AgBTe2 (I-42d)

AgBTe2 was built from AgBSe2 (I-42d) by replacing Se by Te.

We optimised the atoms and lattice with plane-wave HSE06 in our DFT code, keeping the symmetry. For comparison we relaxed it with r2SCAN (our DFT code), the machine-learned potential SevenNet-l3i5 and OFR2 (VASP).

Computing times, on virtual CPUs of a shared Intel Xeon server
Method | k-points | One run
HSE06 (our DFT code) | 3×3×3 | 2.5 min on 1 CPU
r2SCAN (our DFT code) | 6×6×6 | 2.1 min on 1 CPU
OFR2 (VASP) | 6×6×6 | not given
r2SCAN+rVV10 (our DFT code) | 6×6×6 | 70 s on 1 CPU
DD-r2SCANH (VASP) | 3×3×3 | not given
SevenNet-l3i5 | n/a | under 1 s on 1 CPU
One run is the wall time to compute the 8-atom cell from scratch, at fixed geometry with those k-points, plus any analysis of its bands, orbitals and charges, which differs between methods. One run of DD-r2SCANH (VASP) leaves out the run for its permittivity. Semilocal runs correct the energies, forces and stresses of HSE06 (our DFT code) for a coarse k-mesh, and a single run's time leaves them out.

Spin-orbit coupling is left out of the properties listed below, though the crystal holds Te. OFR2 is an orbital-free form of r2SCAN, made for metals, which takes the density's Laplacian in place of the kinetic energy density. OFR2 typically makes a semiconductor's gap 1.0 eV too narrow. The HSE06 k-mesh is coarse, which can put its gap about 0.05 eV off.

The crystal is tetragonal (I-42d). Its primitive cell in extended XYZ format, in Å:
8
Lattice="-3.05 3.05 5.1875 3.05 -3.05 5.1875 3.05 3.05 -5.1875" pbc="T T T"
B 3.05 0 2.594
B 0 0 5.187
Te 1.525 1.117 3.891
Te 4.167 1.525 1.297
Te 1.525 1.933 -1.297
Te -1.117 1.525 6.484
Ag 0 3.05 2.594
Ag 0 0 0

Ag has 4 Te at 2.78 Å; B has 4 Te at 2.29 Å.

At 0 K, HSE06 finds no imaginary vibration at the zone centre. In HSE06 it is unstable against its elements.

Property | Method and value
Band gap (eV) | HSE06 gives 1.90, r2SCAN gives 1.50, OFR2 gives 1.36
Formation energy (eV/atom) | HSE06 gives 0.093, r2SCAN gives 0.137, SevenNet-l3i5 gives 0.153, OFR2 gives 0.127
Volume per atom (Å³) | HSE06 gives 24.13, r2SCAN gives 24.29, SevenNet-l3i5 gives 25.28, OFR2 gives 23.81
Bulk modulus (GPa) | SevenNet-l3i5 gives 41
Harmonic-mean electron mass (m_e) | r2SCAN gives 0.402
Harmonic-mean hole mass (m_e) | r2SCAN gives 0.24, OFR2 gives 0.23
Shear modulus (GPa) | SevenNet-l3i5 gives 15
Debye temperature from elasticity (K) | SevenNet-l3i5 gives 181

In HSE06 the gap is direct. PBEsol in our DFT code disagrees on the bulk modulus, giving 68 GPa.